Relaxed structures: TiPd3

The amount of Au in TiPd3 was varied, by putting it in place of one Pd atom (site 1 of 2) in cells of 48 and 16 atoms. In each cell the atoms and the lattice relaxed.

Au substituting for Pd (site 1 of 2) in TiPd3 (P63/mmc), 2.78% Au, relaxed in r2SCAN:
{"group": "C2/m", "cell": {"a": 9.534, "b": 16.542, "c": 9.017, "beta": 90.15}, "sites": [["Au", "2a", 0, 0, 0], ["Pd", "2c", 0, 0, 0.5], ["Pd", "4e", 0.25, 0.25, 0], ["Pd", "4f", 0.25, 0.25, 0.5], ["Pd", "4g", 0, 0.3338, 0], ["Pd", "4h", 0, 0.3333, 0.5], ["Pd", "4i", 0.1668, 0.5, 0.75], ["Pd", "8j", 0.0828, 0.084, 0.251], ["Pd", "8j", 0.0829, 0.4168, 0.2502], ["Pd", "8j", 0.083, 0.2501, 0.2497], ["Pd", "8j", 0.1666, 0.1668, 0.7497], ["Pd", "8j", 0.2494, 0.4163, 0.0003], ["Pd", "8j", 0.2499, 0.4166, 0.5005], ["Ti", "2b", 0, 0.5, 0], ["Ti", "2d", 0, 0.5, 0.5], ["Ti", "4g", 0, 0.1703, 0], ["Ti", "4h", 0, 0.1669, 0.5], ["Ti", "4i", 0.171, 0, 0.7443], ["Ti", "8j", 0.1669, 0.333, 0.7497]]}

Au substituting for Pd (site 1 of 2) in TiPd3 (P63/mmc), 2.78% Au, relaxed in PBEsol:
{"group": "C2/m", "cell": {"a": 9.472, "b": 16.433, "c": 8.954, "beta": 90.14}, "sites": [["Au", "2a", 0, 0, 0], ["Pd", "2c", 0, 0, 0.5], ["Pd", "4e", 0.25, 0.25, 0], ["Pd", "4f", 0.25, 0.25, 0.5], ["Pd", "4g", 0, 0.3337, 0], ["Pd", "4h", 0, 0.3333, 0.5], ["Pd", "4i", 0.1671, 0.5, 0.7501], ["Pd", "8j", 0.0829, 0.0838, 0.251], ["Pd", "8j", 0.083, 0.4167, 0.2502], ["Pd", "8j", 0.0831, 0.2502, 0.2498], ["Pd", "8j", 0.1669, 0.1667, 0.7496], ["Pd", "8j", 0.2494, 0.4163, 0.0004], ["Pd", "8j", 0.2498, 0.4166, 0.5006], ["Ti", "2b", 0, 0.5, 0], ["Ti", "2d", 0, 0.5, 0.5], ["Ti", "4g", 0, 0.1701, 0], ["Ti", "4h", 0, 0.1669, 0.5], ["Ti", "4i", 0.1706, 0, 0.7446], ["Ti", "8j", 0.1668, 0.333, 0.7497]]}

Au substituting for Pd (site 1 of 2) in TiPd3 (P63/mmc), 2.78% Au, relaxed in HSE06:
{"group": "C2/m", "cell": {"a": 9.514, "b": 16.509, "c": 9.006, "beta": 90.18}, "sites": [["Au", "2a", 0, 0, 0], ["Pd", "2c", 0, 0, 0.5], ["Pd", "4e", 0.25, 0.25, 0], ["Pd", "4f", 0.25, 0.25, 0.5], ["Pd", "4g", 0, 0.3338, 0], ["Pd", "4h", 0, 0.3333, 0.5], ["Pd", "4i", 0.1666, 0.5, 0.75], ["Pd", "8j", 0.0826, 0.0841, 0.2508], ["Pd", "8j", 0.0828, 0.25, 0.2497], ["Pd", "8j", 0.0829, 0.417, 0.2502], ["Pd", "8j", 0.1664, 0.1669, 0.7496], ["Pd", "8j", 0.2496, 0.4164, 0.0004], ["Pd", "8j", 0.25, 0.4166, 0.5005], ["Ti", "2b", 0, 0.5, 0], ["Ti", "2d", 0, 0.5, 0.5], ["Ti", "4g", 0, 0.1708, 0], ["Ti", "4h", 0, 0.167, 0.5], ["Ti", "4i", 0.1718, 0, 0.7434], ["Ti", "8j", 0.167, 0.3329, 0.7497]]}

Au substituting for Pd (site 1 of 2) in TiPd3 (P63/mmc), 8.33% Au, relaxed in r2SCAN:
16
Lattice="5.53 0 0 -2.765 4.7612 -0.0182 0 -0.0343 9.0755" pbc="T T T"
Ti 0 0 0
Au 2.765 0 0
Pd -1.382 2.381 -0.009
Pd 1.382 2.381 -0.009
Pd 1.374 0.772 2.276
Pd 4.156 0.772 2.276
Ti 0 3.121 2.312
Pd 2.765 3.159 2.264
Ti 0 -0.017 4.538
Pd 2.765 -0.017 4.538
Pd -1.382 2.363 4.529
Pd 1.382 2.363 4.529
Ti 2.765 1.606 6.745
Pd 0 1.568 6.793
Pd -1.391 3.955 6.781
Pd 1.391 3.955 6.781

Au substituting for Pd (site 1 of 2) in TiPd3 (P63/mmc), 8.33% Au, relaxed in PBEsol:
16
Lattice="5.4921 0 0 -2.7461 4.7302 -0.0174 0 -0.0327 9.0128" pbc="T T T"
Ti 0 0 0
Au 2.746 0 0
Pd -1.373 2.365 -0.009
Pd 1.373 2.365 -0.009
Pd 2.746 3.137 2.248
Pd 1.366 0.768 2.26
Pd 4.126 0.768 2.26
Ti 0 3.105 2.294
Ti 0 -0.016 4.506
Pd 2.746 -0.016 4.506
Pd -1.373 2.349 4.498
Pd 1.373 2.349 4.498
Pd 0 1.561 6.747
Ti 2.746 1.592 6.702
Pd -1.38 3.929 6.735
Pd 1.38 3.929 6.735

Au substituting for Pd (site 1 of 2) in TiPd3 (P63/mmc), 8.33% Au, relaxed in r2SCAN+SOC:
16
Lattice="5.5284 0 0 -2.7642 4.7606 -0.0176 0 -0.0331 9.0726" pbc="T T T"
Ti 0 0 0
Au 2.764 0 0
Pd -1.382 2.38 -0.009
Pd 1.382 2.38 -0.009
Pd 1.374 0.773 2.274
Pd 4.155 0.773 2.274
Ti 0 3.124 2.309
Pd 2.764 3.16 2.264
Ti 0 -0.017 4.536
Pd 2.764 -0.017 4.536
Pd -1.382 2.364 4.528
Pd 1.382 2.364 4.528
Ti 2.764 1.603 6.746
Pd 0 1.568 6.791
Pd -1.39 3.954 6.781
Pd 1.39 3.954 6.781

Au substituting for Pd (site 1 of 2) in TiPd3 (P63/mmc), 8.33% Au, relaxed in HSE06:
16
Lattice="5.5194 0 0 -2.7597 4.7488 -0.0223 0 -0.042 9.0694" pbc="T T T"
Ti 0 0 0
Au 2.76 0 0
Pd -1.38 2.374 -0.011
Pd 1.38 2.374 -0.011
Pd 1.37 0.766 2.271
Pd 4.15 0.766 2.271
Ti 0 3.101 2.314
Pd 2.76 3.15 2.261
Ti 0 -0.021 4.535
Pd 2.76 -0.021 4.535
Pd -1.38 2.353 4.524
Pd 1.38 2.353 4.524
Ti 2.76 1.605 6.733
Pd 0 1.557 6.786
Pd -1.39 3.941 6.776
Pd 1.39 3.941 6.776
